Crystal record: BeCd2HgTe4 (Pm)

The starting structure is that of CdTe (F-43m), with 1/4 of the Cd replaced by Be and 1/4 of the Cd replaced by Hg in one ordered arrangement.

How was it computed?
PBE: plane-wave DFT (VASP), gave the structure
PBE0@PBE: hybrid DFT (GPAW), at the PBE geometry
PET-MAD-S 1.6: machine-learned potential, relaxed for itself

Computing times, on virtual CPUs of a shared server
Method | k-points | One run
PBE (VASP) | 4×6×3 | not given
r2SCAN+D4 (VASP) | 4×6×3 | not given
PBE0@PBE (GPAW) | 2×3×2 | 3.2 min on 2 CPUs
PET-MAD-S 1.6 | n/a | under 1 s on 1 CPU
One run is the wall time to compute the 8-atom cell from scratch, at fixed geometry with those k-points, plus any analysis of its bands, orbitals and charges, which differs between methods.

Spin-orbit coupling is left out of the properties listed below, though the crystal holds Hg and Te.

Where are the atoms?
The crystal is monoclinic (Pm). Its primitive cell in extended XYZ format, in Å:
8
Lattice="-0.0017 6.4283 0 0 0 -4.4829 -9.0217 -0.0003 0" pbc="T T T"
Be -6.776 3.153 -2.241
Cd -4.698 6.419 0
Cd -2.272 3.236 -2.241
Te -6.754 4.437 0
Te -2.257 4.962 0
Te -4.753 1.75 -2.241
Te -8.804 1.767 -2.241
Hg -8.803 6.417 0

Be has 4 Te at 2.46 to 2.58 Å; Cd has 4 Te at 2.83 to 2.89 Å; Hg has 4 Te at 2.85 to 2.87 Å.

What does the calculation predict?
Property | Method and value
Band gap (eV) | PBE gives 0.56, PBE0@PBE gives 1.97
Formation energy (eV/atom) | PBE gives −0.322, PET-MAD-S 1.6 gives −0.441
Volume per atom (Å³) | PBE gives 32.50, PET-MAD-S 1.6 gives 31.63
Bulk modulus (GPa) | PET-MAD-S 1.6 gives 41
Harmonic-mean electron mass (m_e) | PBE gives 0.065
Harmonic-mean hole mass (m_e) | PBE gives 0.14

In PBE the gap is direct; the valence edge is mainly Te p; the conduction edge is mainly Te s, Cd s and Hg s.

What is known of its stability?
At 0 K, PBE finds no imaginary vibration at the zone centre.